Crystal record: Ca2TeSO8 (P-4m2)

This crystal was modelled from MgSO4 (F-43m) by replacing 50% of the S by Te in an ordered pattern, then replacing Mg by Ca.

We optimised the atoms and lattice with plane-wave HSE06 in VASP, keeping the symmetry. For comparison we relaxed it with r2SCAN (VASP) and the machine-learned potential SevenNet-l3i5.

Computing times, on virtual CPUs of a shared AMD EPYC server
Method | k-points | One run
HSE06 (VASP) | 3×3×2 | 8.2 min on 8 CPUs
r2SCAN (VASP) | 4×4×3 | 4.5 min on 4 CPUs
HSE06+BSE (VASP) | 5×5×3 | 53 min on 16 CPUs
SevenNet-l3i5 | n/a | under 1 s on 1 CPU
One run is the wall time to compute the 12-atom cell from scratch, at fixed geometry with those k-points, plus any analysis of its bands, orbitals and charges, which differs between methods. Semilocal runs correct the energies, forces and stresses of HSE06 (VASP) for a coarse k-mesh, and a single run's time leaves them out. The time of a method with +BSE in its name includes its semilocal bands and screening, but not the run whose gap it borrows.

A machine-learned potential finds that this structure, once disturbed, distorts and gains at least 6 meV per atom. Spin-orbit coupling is left out of the properties listed below, though the crystal holds Te. The formation energy's elemental references include the S8 molecule. The HSE06 k-mesh is coarse, which can put its gap about 0.05 eV off.

The crystal is tetragonal (P-4m2). Its primitive cell in fractional coordinates:
a, b, c = 6.239, 6.239, 8.856 Å; α, β, γ = 90°, 90°, 90°
O 0 0.7318 0.1306
O 0.5 0.1921 0.6553
O 0.2318 0.5 0.3694
O 0.6921 0 0.8447
O 0 0.2682 0.1306
O 0.5 0.8079 0.6553
O 0.7682 0.5 0.3694
O 0.3079 0 0.8447
Ca 0 0 0.9728
Ca 0.5 0.5 0.5272
Te 0 0.5 0.25
S 0.5 0 0.75

Band gap (eV): HSE06 gives 5.15, r2SCAN gives 3.89
Formation energy (eV/atom): HSE06 gives −1.952, r2SCAN gives −1.989, SevenNet-l3i5 gives −1.848
Volume per atom (Å³): HSE06 gives 28.73, r2SCAN gives 28.98, SevenNet-l3i5 gives 29.38
Harmonic-mean electron mass (m_e): HSE06 gives 1.298, r2SCAN gives 1.912

In HSE06 the gap is direct; the valence edge is mainly O p; the conduction edge is mainly O p and Te s. PBEsol in the program VASP disagrees on the harmonic-mean electron mass, giving 2.457 m_e. Excitons were added by the Bethe-Salpeter equation (HSE06+BSE, in VASP), on r2SCAN bands moved rigidly to the gap of HSE06. In tests, such excitons' binding energies lay 10 to 90% above those of published calculations. The ions are held still. In a polar crystal their screening weakens the real binding, at times severalfold if it is well under 1 eV. HSE06's gap is often 1 to 3 eV too narrow in a wide-gap crystal, and about 1 eV in a thin film, which puts the excitons too low by as much, and an index up to 15% too high. In HSE06+BSE, the lowest direct exciton's binding energy is 3.43 eV and the lowest bright exciton's energy is 2.91 eV. The binding energy counts from the smallest direct gap, and that exciton is dark or weak.